Relaxed structures from a DFT study of Mg on Al's site in Y3Al5O12 (Ia-3d)

They can include metastable forms and reference structures, such as a clean host or a free molecule. Learned potentials proposed many of the starting structures, and made any amorphous part.

A periodic cell (Al39MgO96Y24, charge +1), relaxed in r2SCAN:
160
Lattice="0 0 -12.0104 0 12.0104 0 12.0104 0 0" pbc="T T T"
Al 5.991 0.014 -12.008
Y 3.015 1.508 -11.982
Al 6.015 5.996 -12.004
Al 9.012 7.519 -12.005
Al 3.046 10.508 -12.005
O 0.53 7.902 -11.669
O 5.39 1.792 -11.631
O 6.62 4.213 -11.63
O 7.768 0.398 -11.385
O 4.226 5.635 -11.408
O 10.221 6.395 -11.394
O 1.884 11.648 -11.359
O 11.32 10.432 -11.196
O 9.701 2.59 -10.811
O 2.426 3.412 -10.765
O 8.368 8.616 -10.79
O 3.619 9.355 -10.787
Al 6.018 2.996 -10.5
Y 0.074 3.244 -10.534
Y 5.99 8.985 -10.484
Al 0.019 8.941 -10.38
O 11.488 11.678 -10.357
O 0.364 5.478 -10.236
O 6.367 6.587 -10.213
O 5.62 11.399 -10.221
O 3.369 1.206 -9.594
O 8.648 4.763 -9.623
O 2.624 7.203 -9.62
O 9.211 10.704 -9.553
O 7.244 2.382 -9.377
O 4.801 3.588 -9.36
O 10.775 8.374 -9.316
O 1.241 9.564 -9.317
Y 7.458 0.009 -9.008
Al 3.008 2.974 -9.005
Al 9.044 2.97 -9.029
Al 1.504 6.005 -8.985
Y 4.5 5.969 -9.006
Al 7.496 5.962 -9.01
Y 10.486 6.002 -8.975
Al 3.017 8.966 -8.987
Al 8.931 8.951 -8.979
Y 1.541 11.916 -9.025
Al 4.499 12.002 -8.999
Al 10.39 11.767 -8.878
O 1.128 2.28 -8.729
O 10.815 3.629 -8.655
O 4.765 8.359 -8.62
O 7.163 9.552 -8.611
O 9.441 1.161 -8.46
O 2.6 4.753 -8.403
O 8.615 7.181 -8.387
O 3.374 10.775 -8.401
O 5.622 0.599 -7.783
O 6.372 5.363 -7.788
O 0.368 6.595 -7.776
O 11.659 11.372 -7.767
Al 11.996 2.946 -7.527
Y 6.017 2.991 -7.495
Al 5.968 8.964 -7.478
Y 0.01 8.957 -7.443
O 3.567 2.615 -7.228
O 8.44 3.327 -7.232
O 2.404 8.609 -7.197
O 9.596 9.357 -7.205
O 1.785 0.34 -6.614
O 10.221 5.618 -6.607
O 4.213 6.339 -6.609
O 7.786 11.631 -6.618
O 11.387 1.757 -6.38
O 0.6 4.171 -6.396
O 6.596 7.76 -6.355
O 5.385 10.2 -6.358
Al 2.992 1.478 -6.004
Y 9.005 1.48 -5.981
Y 2.999 4.475 -5.996
Al 9.013 4.474 -6.007
Al 6.001 5.976 -5.995
Al 12.008 5.964 -5.999
Al 3.01 7.473 -5.989
Y 8.99 7.48 -5.987
Y 3.015 10.486 -5.987
Al 8.979 10.485 -5.991
Al 0.001 11.995 -5.996
Al 5.997 11.997 -5.997
O 6.613 1.773 -5.63
O 5.392 4.189 -5.632
O 11.4 7.758 -5.619
O 0.602 10.201 -5.618
O 4.216 0.362 -5.401
O 7.794 5.602 -5.402
O 1.782 6.345 -5.394
O 10.21 11.611 -5.406
O 2.395 2.61 -4.783
O 9.616 3.351 -4.784
O 3.617 8.604 -4.778
O 8.377 9.35 -4.785
Al 5.999 2.981 -4.494
Y 12.008 2.976 -4.507
Y 6.013 8.989 -4.487
Al 11.998 8.983 -4.504
O 0.363 0.605 -4.238
O 11.64 5.377 -4.218
O 5.643 6.586 -4.209
O 6.368 11.398 -4.218
O 8.642 1.204 -3.608
O 3.378 4.776 -3.608
O 9.369 7.211 -3.588
O 2.668 10.776 -3.636
O 4.783 2.379 -3.357
O 7.218 3.591 -3.368
O 1.219 8.396 -3.374
O 10.773 9.57 -3.387
Al 1.512 11.978 -3.061
Y 4.508 0.002 -2.992
Al 2.995 2.987 -2.996
Al 9.011 2.993 -2.994
Y 1.51 5.981 -3.014
Al 4.509 5.987 -2.996
Y 7.507 5.982 -2.998
Al 10.509 5.994 -3.009
Al 3.031 8.994 -3.004
Al 9.003 8.994 -2.997
Al 7.501 12.005 -3.008
Y 10.492 11.975 -3.016
O 10.807 2.393 -2.615
O 1.216 3.627 -2.645
O 7.236 8.383 -2.6
O 4.803 9.596 -2.625
O 2.601 1.193 -2.391
O 9.38 4.781 -2.4
O 3.375 7.205 -2.392
O 8.607 10.762 -2.42
O 0.376 11.266 -1.923
O 6.389 0.606 -1.782
O 5.641 5.389 -1.776
O 11.645 6.641 -1.812
Y 0.055 9.007 -1.579
Y 6.005 3.001 -1.496
Al 12.008 3.06 -1.502
Al 6.011 8.996 -1.489
O 8.394 2.652 -1.206
O 3.591 3.376 -1.213
O 9.683 8.698 -1.152
O 2.421 9.377 -1.216
O 10.122 0.322 -0.701
O 1.773 5.672 -0.576
O 7.806 6.376 -0.606
O 4.242 11.643 -0.625
O 11.382 4.303 -0.408
O 5.402 7.783 -0.36
O 6.601 10.222 -0.355
O 0.647 1.959 -0.287
Mg 0.08 0.11 -0.209
Al 9.009 1.496 -0.022
Al 3.004 4.52 -0.004
Y 9.007 4.507 0.001
Al 11.978 6.069 -0.032
Y 3.041 7.509 -0.007
Y 8.88 10.534 -0.019

A periodic cell (Al19MgO48Y12, charge +1), relaxed in HSE06:
80
Lattice="6.0052 6.0052 -6.0052 6.0052 6.0052 6.0052 6.0052 -6.0052 -6.0052" pbc="T T T"
O 11.497 -0.341 -10.373
Al 10.406 -0.228 -8.888
O 13.155 2.301 -8.721
O 9.448 1.173 -8.465
Al 12.011 2.971 -7.53
O 8.473 3.359 -7.243
O 7.783 -0.301 -6.597
O 11.401 1.789 -6.381
O 12.611 4.202 -6.389
O 6.641 -4.032 -6.27
Al 8.992 -1.471 -6.01
Y 9.057 1.518 -6.007
Al 9.064 4.511 -6.012
Y 14.882 4.533 -6.031
O 6.541 1.929 -5.676
O 10.226 -0.358 -5.424
O 7.907 5.656 -5.366
O 13.78 6.407 -5.385
O 5.321 4.452 -5.172
O 8.423 -2.584 -4.769
O 14.379 2.628 -4.794
O 9.636 3.36 -4.793
Y 6.099 -2.729 -4.523
Y 12.002 2.989 -4.492
Al 6.03 2.953 -4.376
O 6.37 -0.495 -4.238
O 12.367 0.617 -4.237
O 11.635 5.41 -4.226
O 8.649 1.217 -3.626
O 15.228 4.722 -3.558
O 9.37 7.235 -3.579
O 13.259 8.415 -3.383
O 4.781 2.387 -3.302
O 7.253 3.574 -3.315
Al 3.08 -3.013 -3.04
Y 4.495 0.036 -2.97
Al 7.513 0.033 -2.995
Y 10.494 -0.041 -3.028
Al 9.038 2.986 -2.984
Al 14.936 2.969 -2.98
Y 7.558 5.923 -3.031
Al 10.514 6.023 -3.012
Y 13.479 6.022 -3.023
Al 9.019 9.001 -3.004
O 4.834 -2.357 -2.658
O 10.795 2.387 -2.61
O 13.171 3.607 -2.631
O 8.579 -1.251 -2.431
O 2.589 1.189 -2.39
O 9.388 4.802 -2.411
O 6.395 0.627 -1.777
O 5.675 5.395 -1.774
O 11.644 6.672 -1.817
Y 12.091 9.024 -1.589
Al 11.978 3.056 -1.482
Y 6.03 2.986 -1.445
O 8.412 2.664 -1.188
O 3.581 3.389 -1.208
O 9.652 8.716 -1.172
O 10.114 0.312 -0.723
O 4.246 -0.344 -0.634
O 7.816 6.38 -0.623
O 11.378 4.319 -0.397
Mg 12.094 0.124 -0.22
Al 5.996 0.011 -0.001
Y 3.01 1.523 0.039
Al 9.027 1.496 -0.02
Y 9.028 4.522 0.007
Al 6.025 6.019 0
Al 11.975 6.096 -0.035
Al 9.011 7.533 -0.006
O 5.393 1.8 0.38
O 6.622 4.225 0.382
O 10.224 6.421 0.604
O 9.72 2.592 1.196
Al 6.015 3.01 1.498
O 8.694 4.785 2.345
O 4.79 3.582 2.627
Al 7.516 5.968 2.926
O 6.386 5.264 4.072

A periodic cell (Al19MgO48Y12, charge -1), relaxed in HSE06:
80
Lattice="6.0052 6.0052 -6.0052 6.0052 6.0052 6.0052 6.0052 -6.0052 -6.0052" pbc="T T T"
O 11.639 0.697 -10.116
Al 10.508 0.015 -8.975
O 13.234 2.415 -8.641
O 9.35 1.211 -8.381
Al 12.014 3.005 -7.518
O 8.424 3.376 -7.209
O 7.793 -0.383 -6.609
O 6.7 -4.107 -6.379
O 11.41 1.787 -6.392
O 12.609 4.212 -6.372
Al 9.011 -1.51 -6.006
Al 6.006 0.001 -6.007
Y 9.001 1.497 -6.006
Al 9.044 4.502 -5.993
Y 15.036 4.513 -6.017
O 6.636 1.775 -5.643
O 10.218 -0.363 -5.412
O 13.785 6.37 -5.379
O 7.902 5.633 -5.312
O 8.421 -2.632 -4.785
O 14.416 2.643 -4.794
O 9.638 3.344 -4.797
Y 6.013 -3.027 -4.512
Al 5.992 2.968 -4.504
Y 12.013 2.994 -4.513
O 6.371 -0.595 -4.215
O 12.376 0.63 -4.233
O 11.628 5.405 -4.221
O 8.648 1.215 -3.604
O 15.388 4.803 -3.59
O 9.378 7.229 -3.592
O 7.208 3.588 -3.378
O 13.224 8.41 -3.365
O 4.796 2.374 -3.346
Y 4.511 -0.002 -2.996
Al 7.516 -0.001 -3.007
Y 10.517 -0.008 -2.983
Al 9.009 3.004 -3.005
Y 7.498 6.015 -3.027
Al 10.501 6.008 -3.003
Y 13.508 6.008 -3.014
O 13.222 3.633 -2.665
O 4.792 -2.404 -2.644
O 10.81 2.419 -2.632
O 8.639 -1.222 -2.418
O 2.63 1.203 -2.421
O 9.369 4.792 -2.405
O 6.391 0.602 -1.788
O 5.642 5.377 -1.776
O 11.647 6.601 -1.796
Y 6.006 3.011 -1.498
Al 12.026 3.038 -1.506
Y 12.003 9.031 -1.495
O 8.38 2.663 -1.213
O 3.603 3.364 -1.217
O 9.597 8.639 -1.225
O 10.114 0.372 -0.697
O 4.232 -0.365 -0.631
O 7.8 6.37 -0.598
O 11.383 4.231 -0.366
Mg 0.001 0.001 -0.002
Al 6.006 0 -0.002
Y 2.981 1.492 0.007
Al 8.973 1.504 -0.017
Y 9.016 4.509 -0.003
Al 6.007 6.007 -0.002
Al 9.007 7.517 -0.005
O 5.409 1.794 0.362
O 6.607 4.22 0.382
O 11.317 10.115 0.371
O 10.225 6.389 0.599
O 9.594 2.63 1.199
Al 6.004 3.001 1.508
O 8.668 4.795 2.372
O 4.784 3.591 2.632
Al 3.003 3.004 3
Al 9.008 3.003 3.001
Al 7.509 5.991 2.966
Al 9.009 9.008 3
O 6.377 5.311 4.106

A periodic cell (Al19MgO48Y12, net moment 1 μB), relaxed in HSE06:
80
Lattice="6.0052 6.0052 -6.0052 6.0052 6.0052 6.0052 6.0052 -6.0052 -6.0052" pbc="T T T"
O 11.556 0.779 -10.074
Al 10.444 -0.008 -8.882
O 13.183 2.34 -8.679
O 9.329 1.222 -8.352
Al 11.994 2.99 -7.522
O 8.421 3.39 -7.208
O 7.789 -0.38 -6.607
O 11.403 1.78 -6.393
O 12.61 4.199 -6.389
O 6.682 -4.098 -6.349
Al 9.01 -1.502 -6.005
Y 8.989 1.504 -5.995
Al 9.045 4.505 -5.985
Y 15.032 4.506 -6.012
Al 12.012 5.999 -6.009
O 6.635 1.781 -5.641
O 10.225 -0.361 -5.423
O 13.784 6.365 -5.384
O 7.891 5.636 -5.301
O 8.423 -2.621 -4.777
O 14.421 2.642 -4.79
O 9.637 3.346 -4.788
Y 6.039 -2.895 -4.54
Al 5.994 2.972 -4.501
Y 12.017 2.992 -4.513
O 6.373 -0.588 -4.217
O 12.382 0.633 -4.247
O 11.634 5.395 -4.226
O 8.654 1.204 -3.599
O 15.386 4.81 -3.584
O 9.383 7.217 -3.592
O 7.222 3.587 -3.373
O 13.232 8.418 -3.375
O 4.798 2.379 -3.342
Al 3.003 -2.989 -3
Y 4.506 0.014 -2.992
Al 7.516 -0.002 -3
Y 10.524 -0.024 -3.013
Al 3.001 2.996 -3.001
Al 9.026 2.98 -3
Y 7.58 5.931 -3.02
Al 10.523 6.011 -3.007
Y 13.489 6.012 -3.018
O 4.795 -2.389 -2.652
O 13.227 3.629 -2.662
O 10.814 2.4 -2.628
O 8.627 -1.238 -2.415
O 2.624 1.204 -2.408
O 9.392 4.788 -2.405
O 6.389 0.604 -1.787
O 5.674 5.402 -1.806
O 11.651 6.624 -1.801
Y 6.015 2.979 -1.496
Al 12.026 3.035 -1.508
Y 12.013 9.029 -1.501
O 8.393 2.659 -1.21
O 3.611 3.376 -1.216
O 9.574 8.636 -1.233
O 4.229 -0.359 -0.623
O 10.142 0.374 -0.643
O 7.809 6.362 -0.608
O 11.381 4.255 -0.391
Y 2.989 1.502 0.013
Al 8.975 1.505 -0.005
Y 9.022 4.51 0.01
Al 6.018 6.015 -0.001
Al 12.01 6.028 -0.013
Al 9.008 7.513 -0.001
O 5.407 1.791 0.365
O 6.604 4.221 0.362
O 11.337 10.134 0.38
O 10.231 6.394 0.6
O 9.614 2.622 1.211
Al 6.008 3.006 1.5
O 8.675 4.799 2.357
O 4.785 3.589 2.625
Al 7.517 5.996 2.945
Al 3.02 2.99 2.991
O 6.384 5.306 4.071
Mg 6.057 5.986 5.914

A periodic cell (Al19MgO48Y12, net moment 1 μB), relaxed in HSE06:
80
Lattice="6.0052 6.0052 -6.0052 6.0052 6.0052 6.0052 6.0052 -6.0052 -6.0052" pbc="T T T"
O 11.631 0.688 -10.122
Al 10.504 0.011 -8.966
O 13.231 2.416 -8.641
O 9.35 1.214 -8.381
Al 12.015 3.002 -7.509
O 8.411 3.379 -7.213
O 7.789 -0.372 -6.603
O 6.709 -4.091 -6.403
O 11.404 1.786 -6.389
O 12.613 4.212 -6.371
Al 9.004 -1.507 -6.006
Al 6.007 0.001 -6.007
Y 9.017 1.499 -6.012
Al 9.038 4.507 -5.996
Y 15.001 4.51 -6.028
O 6.627 1.783 -5.631
O 10.216 -0.368 -5.408
O 13.783 6.374 -5.378
O 7.9 5.65 -5.321
O 8.41 -2.637 -4.787
O 14.419 2.64 -4.795
O 9.63 3.35 -4.798
Y 5.997 -3.02 -4.491
Al 5.996 2.958 -4.471
Y 12.007 2.992 -4.52
O 6.364 -0.604 -4.217
O 12.373 0.628 -4.235
O 11.63 5.407 -4.22
O 8.641 1.214 -3.613
O 15.395 4.8 -3.6
O 9.382 7.229 -3.587
O 7.212 3.598 -3.368
O 13.222 8.413 -3.369
O 4.793 2.366 -3.333
Y 4.506 0.003 -2.991
Al 7.51 -0.003 -3.009
Y 10.511 -0.004 -2.992
Al 9.008 3.003 -3.005
Y 7.505 6.009 -3.015
Al 10.508 6.009 -3
Y 13.514 6.005 -3.017
O 13.225 3.641 -2.678
O 4.795 -2.406 -2.64
O 10.806 2.409 -2.643
O 8.636 -1.223 -2.424
O 2.621 1.207 -2.41
O 9.378 4.793 -2.397
O 6.389 0.6 -1.789
O 5.642 5.378 -1.774
O 11.654 6.609 -1.792
Y 6.01 3.014 -1.492
Al 12.021 3.048 -1.541
Y 12.019 9.026 -1.514
O 8.388 2.657 -1.212
O 3.599 3.366 -1.214
O 9.608 8.641 -1.224
O 10.118 0.359 -0.688
O 4.235 -0.368 -0.632
O 7.801 6.374 -0.6
O 11.393 4.222 -0.379
Mg 0.001 0.001 -0.002
Al 6.007 0 -0.003
Y 3.021 1.494 0.017
Al 8.979 1.5 -0.014
Y 9 4.508 0
Al 6.006 6.006 -0.003
Al 9.014 7.513 -0.003
O 5.406 1.794 0.361
O 6.613 4.221 0.38
O 11.309 10.098 0.392
O 10.229 6.377 0.594
O 9.605 2.629 1.203
Al 6.003 3.004 1.499
O 8.668 4.793 2.372
O 4.787 3.59 2.631
Al 3.004 3.003 3
Al 9.008 3.003 3
Al 7.512 5.996 2.956
Al 9.009 9.009 3
O 6.386 5.321 4.113

A periodic cell (Al19MgO48Y12, charge +1), relaxed in DD-RSH-CAM:
80
Lattice="6.0052 6.0052 -6.0052 6.0052 6.0052 6.0052 6.0052 -6.0052 -6.0052" pbc="T T T"
O 11.502 -0.352 -10.365
Al 10.411 -0.231 -8.891
O 13.157 2.319 -8.72
O 9.446 1.165 -8.482
Al 12.011 2.969 -7.532
O 8.488 3.356 -7.243
O 7.785 -0.298 -6.578
O 11.414 1.788 -6.382
O 12.6 4.198 -6.389
O 6.629 -4.03 -6.272
Al 8.993 -1.47 -6.009
Y 9.064 1.517 -6.007
Al 9.066 4.509 -6.012
Y 14.871 4.531 -6.042
O 6.519 1.937 -5.676
O 10.223 -0.357 -5.436
O 7.914 5.656 -5.376
O 13.779 6.402 -5.398
O 5.332 4.461 -5.151
O 8.435 -2.585 -4.769
O 14.393 2.631 -4.797
O 9.626 3.356 -4.798
Y 6.111 -2.717 -4.525
Y 12.001 2.985 -4.494
Al 6.028 2.959 -4.374
O 6.37 -0.485 -4.235
O 12.363 0.603 -4.234
O 11.635 5.425 -4.224
O 8.651 1.217 -3.61
O 9.37 7.235 -3.568
O 15.232 4.72 -3.538
O 13.255 8.425 -3.384
O 4.788 2.397 -3.298
O 7.253 3.563 -3.314
Al 3.08 -3.012 -3.045
Y 4.497 0.037 -2.968
Al 7.514 0.034 -2.996
Y 10.492 -0.04 -3.023
Al 9.039 2.987 -2.984
Al 14.936 2.971 -2.979
Y 7.563 5.92 -3.027
Al 10.514 6.026 -3.013
Y 13.48 6.02 -3.027
Al 9.02 9 -3.003
O 4.836 -2.375 -2.663
O 10.795 2.407 -2.611
O 13.169 3.591 -2.635
O 8.584 -1.246 -2.448
O 2.594 1.188 -2.409
O 9.388 4.806 -2.425
O 6.396 0.611 -1.778
O 5.673 5.407 -1.774
O 11.648 6.66 -1.82
Y 12.095 9.02 -1.597
Al 11.98 3.058 -1.482
Y 6.035 2.983 -1.444
O 8.423 2.665 -1.189
O 3.562 3.386 -1.202
O 9.633 8.715 -1.174
O 10.107 0.313 -0.71
O 4.246 -0.345 -0.623
O 7.816 6.376 -0.607
O 11.394 4.319 -0.396
Mg 12.09 0.124 -0.212
Al 5.993 0.011 -0.001
Y 3.012 1.524 0.04
Al 9.021 1.496 -0.022
Y 9.03 4.521 0.012
Al 6.024 6.015 0.002
Al 11.973 6.097 -0.036
Al 9.009 7.532 -0.007
O 5.407 1.801 0.378
O 6.607 4.219 0.38
O 10.222 6.42 0.586
O 9.69 2.598 1.192
Al 6.013 3.008 1.498
O 8.694 4.79 2.359
O 4.791 3.568 2.628
Al 7.515 5.968 2.927
O 6.385 5.277 4.074

A periodic cell (Al19MgO48Y12, net moment 1 μB), relaxed in DD-RSH-CAM:
80
Lattice="6.0052 6.0052 -6.0052 6.0052 6.0052 6.0052 6.0052 -6.0052 -6.0052" pbc="T T T"
O 11.65 0.71 -10.13
Al 10.515 0.029 -8.978
O 13.222 2.43 -8.636
O 9.351 1.22 -8.397
Al 12.018 3.001 -7.497
O 8.421 3.377 -7.206
O 7.788 -0.385 -6.594
O 6.749 -4.103 -6.546
O 11.417 1.787 -6.386
O 12.614 4.202 -6.364
Al 8.991 -1.519 -6.007
Al 6.019 0 -5.994
Al 12.003 0 -6.01
Y 8.995 1.492 -6.005
Al 9.037 4.504 -5.997
Y 15.033 4.505 -6.011
Mg 5.979 5.904 -5.962
Al 12.034 5.993 -6.01
O 6.624 1.76 -5.64
O 10.204 -0.377 -5.424
O 13.79 6.371 -5.392
O 7.919 5.674 -5.343
O 8.368 -2.68 -4.822
O 14.44 2.635 -4.789
O 9.615 3.347 -4.803
Al 5.991 2.941 -4.496
Y 12.015 2.983 -4.536
Y 5.937 -2.996 -4.419
O 6.355 -0.591 -4.195
O 12.367 0.611 -4.236
O 11.628 5.424 -4.225
O 8.646 1.215 -3.586
O 15.403 4.81 -3.577
O 9.388 7.233 -3.575
O 7.204 3.581 -3.384
O 13.213 8.428 -3.361
O 4.797 2.369 -3.334
Al 8.998 -3.001 -3
Y 4.503 0.021 -2.988
Al 7.513 0 -3.002
Y 10.509 -0.009 -2.985
Al 3.012 3.009 -3.002
Al 8.998 3.008 -3.015
Y 7.511 6.019 -3.022
Al 10.509 6.008 -3.002
Y 13.518 6.02 -3.031
Al 14.989 9.013 -2.99
O 10.807 2.445 -2.654
O 13.223 3.66 -2.699
O 4.795 -2.416 -2.628
O 8.639 -1.224 -2.444
O 2.608 1.213 -2.41
O 9.378 4.794 -2.412
O 6.391 0.59 -1.784
O 5.652 5.402 -1.786
O 11.655 6.565 -1.79
Al 11.983 3.156 -1.603
Y 6.017 3.024 -1.504
Y 11.987 9.005 -1.496
O 8.396 2.669 -1.209
O 3.597 3.356 -1.206
O 9.579 8.637 -1.226
O 10.123 0.376 -0.667
O 4.254 -0.383 -0.618
O 7.8 6.373 -0.585
O 11.437 4.181 -0.328
Al 8.976 1.506 -0.016
Y 8.985 4.514 0.011
Al 9.015 7.51 -0.004
Y 3.127 1.48 0.052
O 5.428 1.797 0.362
O 6.598 4.22 0.376
O 11.322 10.072 0.376
O 10.228 6.367 0.576
O 9.581 2.637 1.21
Al 6.005 3.011 1.506
O 8.666 4.802 2.396
O 4.777 3.58 2.623
Al 7.503 5.997 2.966
O 6.371 5.368 4.125

A periodic cell (Al19MgO48Y12, charge -1), relaxed in DD-RSH-CAM:
80
Lattice="6.0052 6.0052 -6.0052 6.0052 6.0052 6.0052 6.0052 -6.0052 -6.0052" pbc="T T T"
O 11.639 0.683 -10.105
Al 10.507 0.017 -8.969
O 13.23 2.432 -8.645
O 9.345 1.211 -8.391
Al 12.014 3.004 -7.516
O 8.442 3.375 -7.207
O 7.795 -0.378 -6.594
O 6.69 -4.099 -6.383
O 11.425 1.79 -6.386
O 12.593 4.208 -6.368
Al 9.01 -1.508 -6.005
Al 6.006 0 -6.007
Y 8.997 1.498 -6.006
Al 9.05 4.501 -5.991
Y 15.044 4.515 -6.012
O 6.622 1.773 -5.645
O 10.214 -0.359 -5.424
O 13.783 6.369 -5.39
O 7.916 5.633 -5.326
O 8.437 -2.635 -4.788
O 14.43 2.645 -4.796
O 9.629 3.34 -4.797
Y 6.011 -3.032 -4.523
Al 5.989 2.962 -4.502
Y 12.015 2.994 -4.505
O 6.366 -0.581 -4.21
O 12.374 0.618 -4.236
O 11.63 5.42 -4.219
O 8.652 1.21 -3.588
O 15.386 4.807 -3.571
O 9.375 7.225 -3.577
O 7.206 3.569 -3.377
O 13.223 8.424 -3.363
O 4.796 2.382 -3.341
Al 3.004 -3.002 -3.004
Y 4.507 0 -2.996
Al 7.515 -0.002 -3.006
Y 10.524 -0.007 -2.974
Al 3.004 3.003 -3.005
Al 9.01 3.003 -3.004
Y 7.497 6.011 -3.034
Al 10.503 6.008 -3.003
Y 13.508 6.005 -3.014
O 13.222 3.623 -2.667
O 4.797 -2.418 -2.648
O 10.812 2.436 -2.632
O 8.642 -1.219 -2.432
O 2.632 1.2 -2.438
O 9.366 4.795 -2.421
O 6.386 0.586 -1.791
O 5.644 5.39 -1.775
O 11.65 6.589 -1.798
Y 6.003 3.014 -1.502
Al 12.028 3.044 -1.506
Y 12.005 9.04 -1.494
O 8.388 2.666 -1.212
O 3.588 3.362 -1.213
O 9.58 8.642 -1.222
O 10.103 0.374 -0.684
O 4.234 -0.362 -0.619
O 7.803 6.367 -0.585
O 11.393 4.234 -0.365
Al 6.006 0.001 -0.002
Y 2.974 1.495 0.003
Al 8.968 1.505 -0.018
Y 9.021 4.508 -0.005
Al 6.006 6.005 -0.003
Al 9.007 7.515 -0.004
O 5.424 1.798 0.359
O 6.593 4.216 0.377
O 11.329 10.102 0.371
O 10.222 6.386 0.584
O 9.575 2.631 1.198
Al 6.004 3.002 1.507
O 8.672 4.796 2.38
O 4.787 3.575 2.634
Al 3.003 3.003 3
Al 7.51 5.99 2.958
O 6.381 5.323 4.095
Mg 6.006 6.005 6.003

A periodic cell (Al19MgO48Y12, net moment 1 μB), relaxed in DD-RSH-CAM:
80
Lattice="6.0052 6.0052 -6.0052 6.0052 6.0052 6.0052 6.0052 -6.0052 -6.0052" pbc="T T T"
O 11.509 0.76 -10.075
Al 10.427 -0.025 -8.847
O 13.187 2.354 -8.689
O 9.322 1.212 -8.352
Al 12.009 2.987 -7.527
O 8.436 3.391 -7.203
O 7.791 -0.379 -6.591
O 11.422 1.783 -6.394
O 12.599 4.197 -6.384
O 6.675 -4.093 -6.344
Al 9.009 -1.5 -6.003
Y 8.983 1.505 -5.991
Al 9.047 4.509 -5.983
Y 15.04 4.503 -6.021
Al 12.014 5.999 -6.01
O 6.62 1.78 -5.644
O 10.223 -0.357 -5.442
O 13.788 6.36 -5.398
O 7.895 5.645 -5.311
O 8.438 -2.625 -4.78
O 14.437 2.644 -4.792
O 9.623 3.345 -4.791
Y 6.049 -2.886 -4.533
Al 5.994 2.973 -4.503
Y 12.016 2.991 -4.516
O 6.372 -0.579 -4.214
O 12.38 0.621 -4.247
O 11.633 5.413 -4.222
O 8.653 1.203 -3.585
O 15.377 4.81 -3.56
O 9.38 7.217 -3.582
O 7.217 3.577 -3.37
O 13.23 8.433 -3.369
O 4.8 2.395 -3.338
Al 3.006 -2.991 -3
Y 4.509 0.011 -2.987
Al 7.515 -0.001 -2.999
Y 10.517 -0.026 -3.015
Al 9.025 2.98 -3.001
Y 7.588 5.936 -3.011
Al 10.518 6.013 -3.007
Y 13.481 6.011 -3.024
Al 9.021 8.997 -3.009
O 4.801 -2.406 -2.652
O 13.218 3.614 -2.664
O 10.814 2.415 -2.631
O 8.631 -1.231 -2.431
O 2.626 1.2 -2.429
O 9.383 4.795 -2.421
O 6.387 0.592 -1.789
O 5.684 5.422 -1.808
O 11.652 6.609 -1.807
Y 6.023 2.979 -1.491
Al 12.025 3.033 -1.507
Y 12.009 9.027 -1.504
O 8.406 2.66 -1.209
O 3.597 3.378 -1.214
O 9.566 8.64 -1.231
O 4.228 -0.354 -0.608
O 10.14 0.367 -0.635
O 7.816 6.361 -0.594
O 11.396 4.253 -0.389
Y 2.995 1.505 0.01
Al 8.978 1.501 -0.01
Y 9.027 4.51 0.012
Al 6.022 6.018 0.001
Al 12.008 6.027 -0.016
Al 9.012 7.515 -0.004
O 5.426 1.794 0.365
O 6.589 4.221 0.365
O 11.353 10.129 0.372
O 10.231 6.395 0.586
O 9.593 2.621 1.207
Al 6.008 3.007 1.503
O 8.68 4.801 2.368
O 4.786 3.574 2.628
Al 7.518 5.993 2.938
Al 9 9 3.006
O 6.384 5.317 4.064
Mg 6.061 5.982 5.893

A periodic cell (Al19MgO48Y12, net moment 1 μB), relaxed in HSE06:
80
Lattice="6.0052 6.0052 -6.0052 6.0052 6.0052 6.0052 6.0052 -6.0052 -6.0052" pbc="T T T"
O 11.649 0.718 -10.134
Al 9.018 -2.989 -9.012
Al 10.514 0.028 -8.981
Al 15.005 3.002 -9.001
O 13.228 2.411 -8.635
O 9.352 1.22 -8.385
Al 12.02 3.001 -7.502
O 8.407 3.382 -7.209
O 7.786 -0.388 -6.61
O 6.783 -4.105 -6.515
O 11.402 1.786 -6.39
O 12.627 4.207 -6.37
Al 8.995 -1.516 -6.01
Al 6.02 0 -5.995
Al 12.003 0.001 -6.009
Y 8.996 1.495 -6.005
Al 9.036 4.505 -5.995
Y 15.036 4.508 -6.013
Mg 5.988 5.934 -5.971
Al 12.028 5.996 -6.011
O 6.633 1.762 -5.638
O 10.206 -0.375 -5.41
O 13.788 6.372 -5.38
O 7.914 5.669 -5.325
O 8.361 -2.667 -4.814
O 14.426 2.632 -4.788
O 9.629 3.347 -4.8
Al 5.991 2.951 -4.498
Y 12.013 2.991 -4.532
Y 5.947 -3.009 -4.432
O 6.362 -0.605 -4.203
O 12.365 0.629 -4.235
O 11.626 5.409 -4.228
O 8.644 1.217 -3.601
O 15.402 4.811 -3.596
O 9.388 7.234 -3.587
O 7.205 3.596 -3.383
O 13.215 8.416 -3.361
O 4.792 2.356 -3.34
Y 4.51 0.009 -2.993
Al 7.513 -0.001 -3.004
Y 10.506 -0.009 -2.987
Al 8.999 3.007 -3.014
Y 7.507 6.014 -3.015
Al 10.509 6.005 -3.003
Y 13.514 6.019 -3.028
Al 14.992 9.013 -2.992
O 13.227 3.667 -2.696
O 4.793 -2.403 -2.63
O 10.806 2.423 -2.646
O 8.636 -1.229 -2.43
O 2.597 1.223 -2.392
O 9.381 4.79 -2.395
O 6.392 0.602 -1.784
O 5.645 5.387 -1.783
O 11.651 6.582 -1.787
Al 12.002 3.115 -1.585
Y 6.011 3.017 -1.502
Y 11.986 9.006 -1.492
O 8.381 2.666 -1.212
O 3.607 3.36 -1.213
O 9.596 8.633 -1.226
O 10.127 0.38 -0.681
O 4.249 -0.383 -0.637
O 7.796 6.373 -0.597
O 11.422 4.179 -0.339
Y 3.105 1.482 0.046
Al 8.975 1.507 -0.016
Y 8.984 4.51 0.007
Al 9.015 7.507 -0.003
O 5.415 1.797 0.364
O 6.612 4.223 0.378
O 11.317 10.09 0.375
O 10.23 6.364 0.589
O 9.592 2.636 1.211
Al 6.004 3.012 1.507
O 8.664 4.804 2.385
O 4.774 3.595 2.623
Al 7.5 6 2.964
O 6.375 5.354 4.129
